Crystal record: Zr12AlSi5C6 (P-62m)

Zr12AlSi5C6 was derived from Nb2AlC (P63/mmc) by replacing 83.3% of the Al by Si in an ordered pattern, then replacing Nb by Zr.

We optimised the atoms and lattice with plane-wave r2SCAN in VASP, keeping the symmetry. For comparison we relaxed it with PBEsol (VASP) and the machine-learned potential PET-OMAD-S.

Computing times, on virtual CPUs of a shared Intel Xeon server
Method | k-points | One run
r2SCAN (VASP) | 6×6×2 | 4.4 min on 8 CPUs
PBEsol (VASP) | 6×6×2 | 3 min on 6 CPUs
OFR2 (VASP) | 6×6×2 | 6.3 min on 8 CPUs
PET-OMAD-S | n/a | under 1 s on 1 CPU
One run is the wall time to compute the 24-atom cell from scratch, at fixed geometry with those k-points, plus any analysis of its bands, orbitals and charges, which differs between methods.

A machine-learned potential finds that this structure, once disturbed, distorts and gains at least 7 meV per atom. The formation energy's elemental references include diamond-cubic C. The density of states is a broadened average over interpolated bands, and can be 20% or more from the value at the Fermi level itself.

The crystal is hexagonal, P-62m (No. 189), with a = 5.757 Å, c = 13.696 Å. Its sites are C 6i (0, 0.6666, 0.2527); Si 2c (1/3, 2/3, 0), 3g (0, 0.3311, 1/2); Al 1a (0, 0, 0); Zr 4h (1/3, 2/3, 0.3467), 2e (0, 0, 0.3462), 6i (0, 0.3366, 0.1584).

Property | Method and value
Formation energy (eV/atom) | r2SCAN gives −0.858, PBEsol gives −0.832, PET-OMAD-S gives −0.836
Volume per atom (Å³) | r2SCAN gives 16.38, PBEsol gives 15.98, PET-OMAD-S gives 15.94
Density of states within 0.4 eV of E_F (states/eV per atom) | r2SCAN gives 0.34, PBEsol gives 0.34

It has no band gap in r2SCAN, and the states at the Fermi level are mainly Zr d.

At 0 K, PET-OMAD-S finds a vibration that is very soft or unstable.